Relaxed structures: Ti2AgAl3

One point defect at a time was put into Ti2AgAl3: Ag-on-Al antisite (site 2 of 3); Al vacancy (site 3 of 3); Ag vacancy. The perfect cell has 36 atoms. Its lattice was held, and the atoms relaxed.

Ti2AgAl3 (Amm2), spin-polarized, relaxed in r2SCAN:
{"group": "Amm2", "cell": {"a": 4.057, "b": 3.945, "c": 12.05}, "sites": [["Ag", "2b", 0.5, 0, 0.3349], ["Al", "2a", 0, 0, 0.4978], ["Al", "2b", 0.5, 0, 0.6731], ["Al", "2b", 0.5, 0, 0.999], ["Ti", "2a", 0, 0, 0.1566], ["Ti", "2a", 0, 0, 0.8386]]}

Ti2AgAl3 (Amm2), spin-polarized, relaxed in PBEsol:
{"group": "Amm2", "cell": {"a": 4.034, "b": 3.925, "c": 11.99}, "sites": [["Ag", "2b", 0.5, 0, 0.334], ["Al", "2a", 0, 0, 0.4971], ["Al", "2b", 0.5, 0, 0.6747], ["Al", "2b", 0.5, 0, 0.9985], ["Ti", "2a", 0, 0, 0.1566], ["Ti", "2a", 0, 0, 0.8391]]}

A neutral Ag-on-Al antisite (site 2 of 3) in Ti2AgAl3 (Amm2), 36-atom cell, spin-polarized, relaxed in r2SCAN:
{"group": "Imm2", "cell": {"a": 8.114, "b": 11.836, "c": 12.05}, "sites": [["Ag", "2a", 0, 0, 0.2569], ["Ag", "2a", 0, 0, 0.5852], ["Ag", "2b", 0, 0.5, 0.0883], ["Ag", "4d", 0, 0.1654, 0.0829], ["Ag", "4d", 0, 0.3331, 0.5849], ["Al", "2a", 0, 0, 0.9224], ["Al", "2b", 0, 0.5, 0.4193], ["Al", "2b", 0, 0.5, 0.7496], ["Al", "4c", 0.2493, 0, 0.747], ["Al", "4d", 0, 0.1641, 0.4228], ["Al", "4d", 0, 0.1679, 0.7488], ["Al", "4d", 0, 0.3311, 0.9231], ["Al", "4d", 0, 0.3312, 0.2486], ["Al", "8e", 0.2475, 0.1639, 0.2477], ["Ti", "4c", 0.2395, 0.5, 0.9128], ["Ti", "4c", 0.2461, 0.5, 0.5839], ["Ti", "8e", 0.2484, 0.3328, 0.4057], ["Ti", "8e", 0.2496, 0.3325, 0.0887]]}

A neutral Ag-on-Al antisite (site 2 of 3) in Ti2AgAl3 (Amm2), 36-atom cell, spin-polarized, relaxed in PBEsol:
{"group": "Imm2", "cell": {"a": 8.067, "b": 11.775, "c": 11.99}, "sites": [["Ag", "2a", 0, 0, 0.2565], ["Ag", "2a", 0, 0, 0.585], ["Ag", "2b", 0, 0.5, 0.0884], ["Ag", "4d", 0, 0.1648, 0.0823], ["Ag", "4d", 0, 0.3334, 0.5841], ["Al", "2a", 0, 0, 0.9237], ["Al", "2b", 0, 0.5, 0.4208], ["Al", "2b", 0, 0.5, 0.7488], ["Al", "4c", 0.249, 0, 0.7465], ["Al", "4d", 0, 0.1635, 0.4243], ["Al", "4d", 0, 0.1682, 0.7482], ["Al", "4d", 0, 0.3312, 0.9249], ["Al", "4d", 0, 0.3313, 0.248], ["Al", "8e", 0.2467, 0.1636, 0.247], ["Ti", "4c", 0.2389, 0.5, 0.9128], ["Ti", "4c", 0.246, 0.5, 0.584], ["Ti", "8e", 0.2483, 0.3326, 0.4059], ["Ti", "8e", 0.2497, 0.3324, 0.0888]]}

A neutral Al vacancy (site 3 of 3) in Ti2AgAl3 (Amm2), 36-atom cell, spin-polarized, relaxed in r2SCAN:
{"group": "Imm2", "cell": {"a": 8.114, "b": 11.836, "c": 12.05}, "sites": [["Ag", "2a", 0, 0, 0.5868], ["Ag", "2b", 0, 0.5, 0.0877], ["Ag", "4d", 0, 0.1656, 0.0823], ["Ag", "4d", 0, 0.3335, 0.5861], ["Al", "2a", 0, 0, 0.2454], ["Al", "2b", 0, 0.5, 0.421], ["Al", "2b", 0, 0.5, 0.7467], ["Al", "4c", 0.2476, 0, 0.7535], ["Al", "4d", 0, 0.1633, 0.4225], ["Al", "4d", 0, 0.1669, 0.7532], ["Al", "4d", 0, 0.332, 0.2488], ["Al", "4d", 0, 0.3326, 0.9233], ["Al", "8e", 0.2499, 0.165, 0.2455], ["Ti", "4c", 0.2474, 0, 0.0825], ["Ti", "4c", 0.2488, 0.5, 0.9063], ["Ti", "8e", 0.2445, 0.3271, 0.4079], ["Ti", "8e", 0.2483, 0.1658, 0.5893]]}

A neutral Al vacancy (site 3 of 3) in Ti2AgAl3 (Amm2), 36-atom cell, spin-polarized, relaxed in PBEsol:
{"group": "Imm2", "cell": {"a": 8.067, "b": 11.775, "c": 11.99}, "sites": [["Ag", "2a", 0, 0, 0.5854], ["Ag", "2b", 0, 0.5, 0.0867], ["Ag", "4d", 0, 0.1651, 0.0821], ["Ag", "4d", 0, 0.3334, 0.5856], ["Al", "2a", 0, 0, 0.2457], ["Al", "2b", 0, 0.5, 0.4229], ["Al", "2b", 0, 0.5, 0.746], ["Al", "4c", 0.2479, 0, 0.753], ["Al", "4d", 0, 0.1632, 0.424], ["Al", "4d", 0, 0.1664, 0.7526], ["Al", "4d", 0, 0.332, 0.925], ["Al", "4d", 0, 0.332, 0.248], ["Al", "8e", 0.2498, 0.1651, 0.245], ["Ti", "4c", 0.2467, 0, 0.0829], ["Ti", "4c", 0.2475, 0.5, 0.9066], ["Ti", "8e", 0.2439, 0.3275, 0.4074], ["Ti", "8e", 0.2485, 0.1654, 0.5898]]}

A neutral Ag vacancy in Ti2AgAl3 (Amm2), 36-atom cell, spin-polarized, relaxed in r2SCAN:
{"group": "Imm2", "cell": {"a": 8.114, "b": 11.836, "c": 12.05}, "sites": [["Ag", "2b", 0, 0.5, 0.0847], ["Ag", "4d", 0, 0.1704, 0.0851], ["Ag", "4d", 0, 0.3315, 0.5846], ["Al", "2a", 0, 0, 0.2471], ["Al", "2a", 0, 0, 0.9257], ["Al", "2b", 0, 0.5, 0.4226], ["Al", "2b", 0, 0.5, 0.7488], ["Al", "4c", 0.2497, 0.5, 0.2515], ["Al", "4d", 0, 0.1652, 0.7509], ["Al", "4d", 0, 0.166, 0.4195], ["Al", "4d", 0, 0.3329, 0.2487], ["Al", "4d", 0, 0.3338, 0.9242], ["Al", "8e", 0.2497, 0.3319, 0.746], ["Ti", "4c", 0.2473, 0, 0.406], ["Ti", "4c", 0.2499, 0, 0.0887], ["Ti", "8e", 0.2407, 0.159, 0.5882], ["Ti", "8e", 0.2494, 0.168, 0.908]]}

A neutral Ag vacancy in Ti2AgAl3 (Amm2), 36-atom cell, spin-polarized, relaxed in PBEsol:
{"group": "Imm2", "cell": {"a": 8.067, "b": 11.775, "c": 11.99}, "sites": [["Ag", "2b", 0, 0.5, 0.0837], ["Ag", "4d", 0, 0.1703, 0.0843], ["Ag", "4d", 0, 0.331, 0.584], ["Al", "2a", 0, 0, 0.2466], ["Al", "2a", 0, 0, 0.9274], ["Al", "2b", 0, 0.5, 0.4243], ["Al", "2b", 0, 0.5, 0.748], ["Al", "4c", 0.2498, 0, 0.7505], ["Al", "4d", 0, 0.1644, 0.75], ["Al", "4d", 0, 0.1651, 0.4218], ["Al", "4d", 0, 0.3332, 0.2483], ["Al", "4d", 0, 0.3337, 0.9256], ["Al", "8e", 0.2497, 0.3316, 0.7452], ["Ti", "4c", 0.2481, 0, 0.4054], ["Ti", "4c", 0.2498, 0, 0.0893], ["Ti", "8e", 0.2409, 0.1591, 0.5886], ["Ti", "8e", 0.2496, 0.1678, 0.9081]]}
